VNi4As2 (P42/mnm)

The starting structure is that of HfNi4As2 (P42/mnm), with Hf replaced by V.

VASP relaxed the atoms and the lattice in PBE, with PBE PAW potentials (V_pv, Ni_pv, As), a 520 eV cutoff, Gaussian smearing of 0.1 eV and 4×4×4 k-points along the computed cell's own vectors. The spins are collinear and spin–orbit coupling is left out, so no moment has an orbital part. An atom's moment is the part within a sphere round it, so the atoms' moments needn't add up to the cell's. In a test, such moments on V to Ni lay typically 0.2 to 0.4 μB from measured ordered moments. In a test, a search of spin orders like the one below ended with antiparallel spins for three in four known antiferromagnets, and with parallel ones for seven in eight ferromagnets.

Computing times, on virtual CPUs of a shared Intel Xeon server
Method | k-points | Work | Runs | Total CPU time
PBE (VASP) | 4×4×4 | 1 cell of 28 atoms, relaxed | 10 | 9 h
A total includes any relaxation, mostly from another method's geometry, and further runs for band edges, spin states, other properties or references, whose cells and meshes can differ.

The PBE formation energy is against the pure elements, each relaxed by the same method, and has no fitted corrections. In a test on known compounds, such values lay typically 0.05 eV per atom from measured enthalpies, and over 0.18 in one case of ten. It doesn't show whether the crystal is stable against other compounds.

The crystal is tetragonal (P42/mnm). Its 28-atom cell in JSON:
{"lattice_angstrom": [[0.0, 0.0, 7.3958], [-6.9905, 0.0, -3.6979], [0.0, -6.9905, 3.6979]], "species": ["V", "V", "V", "V", "Ni", "Ni", "Ni", "Ni", "Ni", "Ni", "Ni", "Ni", "Ni", "Ni", "Ni", "Ni", "Ni", "Ni", "Ni", "Ni", "As", "As", "As", "As", "As", "As", "As", "As"], "fractional": [[0.0, 0.5, 0.5], [0.25, 0.0, 0.0], [0.5, 0.5, 0.5], [0.75, 0.0, 0.0], [0.4635, 0.8398, 0.4128], [0.0365, 0.1602, 0.5872], [0.8737, 0.6602, 0.9128], [0.1263, 0.3398, 0.0872], [0.0365, 0.4128, 0.8398], [0.4635, 0.5872, 0.1602], [0.1263, 0.9128, 0.6602], [0.8737, 0.0872, 0.3398], [0.9635, 0.8398, 0.4128], [0.5365, 0.1602, 0.5872], [0.3737, 0.6602, 0.9128], [0.6263, 0.3398, 0.0872], [0.5365, 0.4128, 0.8398], [0.9635, 0.5872, 0.1602], [0.6263, 0.9128, 0.6602], [0.3737, 0.0872, 0.3398], [0.25, 0.283, 0.283], [0.25, 0.717, 0.717], [0.717, 0.217, 0.783], [0.283, 0.783, 0.217], [0.75, 0.283, 0.283], [0.75, 0.717, 0.717], [0.217, 0.217, 0.783], [0.783, 0.783, 0.217]]}

Spin moments in μB, in the same order of atoms:
PBE: 1.88 1.88 −1.88 −1.88 0.01 0.01 −0.01 −0.01 0.01 0.01 −0.01 −0.01 −0.01 −0.01 0.01 0.01 −0.01 −0.01 0.01 0.01 −0.01 −0.01 −0.01 −0.01 0.01 0.01 0.01 0.01

Property | Method and value
Net spin moment of the 28-atom cell | PBE gives 0.00 μB
Formation energy | PBE gives −0.215 eV/atom
Volume | PBE gives 12.91 Å³ per atom

In PBE the state given has antiparallel spins that cancel, and no gap or one of under 0.1 eV. Its spins started with sizes of 2.5 μB on V. The cell was doubled to hold this order. The crystal was first relaxed from a start with parallel spins, and two other patterns of signs were then tried at that geometry. The lower lay 14 meV per atom of V below the first state, so it was relaxed in its turn and is the one given. The first had parallel spins, with a net moment of 8.23 μB for this cell. An order that wasn't tried may lie lower. The relaxation kept the symmetry of the atoms and their starting spins. Any distortions of under 0.02 Å were then averaged out.